Relaxed structures: LuAu

In LuAu, every Au atom was replaced by Li or Ag. Each began in the structure of LuAu, and the atoms and the lattice relaxed within its symmetry.

LuAu (Pm-3m), relaxed in PBE+D3(BJ) (VASP):
{"group": "Pm-3m", "cell": {"a": 3.492}, "sites": [["Au", "1a", 0, 0, 0], ["Lu", "1b", 0.5, 0.5, 0.5]]}

LuLi (Pm-3m), relaxed in PBEsol (our DFT code):
{"group": "Pm-3m", "cell": {"a": 3.581}, "sites": [["Li", "1a", 0, 0, 0], ["Lu", "1b", 0.5, 0.5, 0.5]]}

LuLi (Pm-3m), relaxed in PBE+D3(BJ) (VASP):
{"group": "Pm-3m", "cell": {"a": 3.567}, "sites": [["Li", "1a", 0, 0, 0], ["Lu", "1b", 0.5, 0.5, 0.5]]}

LuLi (Pm-3m), relaxed in r2SCAN (our DFT code):
{"group": "Pm-3m", "cell": {"a": 3.625}, "sites": [["Li", "1a", 0, 0, 0], ["Lu", "1b", 0.5, 0.5, 0.5]]}

LuAg (Pm-3m), relaxed in PBEsol (our DFT code):
{"group": "Pm-3m", "cell": {"a": 3.504}, "sites": [["Ag", "1a", 0, 0, 0], ["Lu", "1b", 0.5, 0.5, 0.5]]}

LuAg (Pm-3m), relaxed in PBE+D3(BJ) (VASP):
{"group": "Pm-3m", "cell": {"a": 3.518}, "sites": [["Ag", "1a", 0, 0, 0], ["Lu", "1b", 0.5, 0.5, 0.5]]}

LuAg (Pm-3m), relaxed in r2SCAN (our DFT code):
{"group": "Pm-3m", "cell": {"a": 3.537}, "sites": [["Ag", "1a", 0, 0, 0], ["Lu", "1b", 0.5, 0.5, 0.5]]}

LuLi (Pm-3m), held on the lattice of LuAu, relaxed in PBEsol (our DFT code):
{"group": "Pm-3m", "cell": {"a": 3.478}, "sites": [["Li", "1a", 0, 0, 0], ["Lu", "1b", 0.5, 0.5, 0.5]]}

LuLi (Pm-3m), held on the lattice of LuAu, relaxed in PBE+D3(BJ) (VASP):
{"group": "Pm-3m", "cell": {"a": 3.492}, "sites": [["Li", "1a", 0, 0, 0], ["Lu", "1b", 0.5, 0.5, 0.5]]}

LuLi (Pm-3m), held on the lattice of LuAu, relaxed in r2SCAN (our DFT code):
{"group": "Pm-3m", "cell": {"a": 3.505}, "sites": [["Li", "1a", 0, 0, 0], ["Lu", "1b", 0.5, 0.5, 0.5]]}
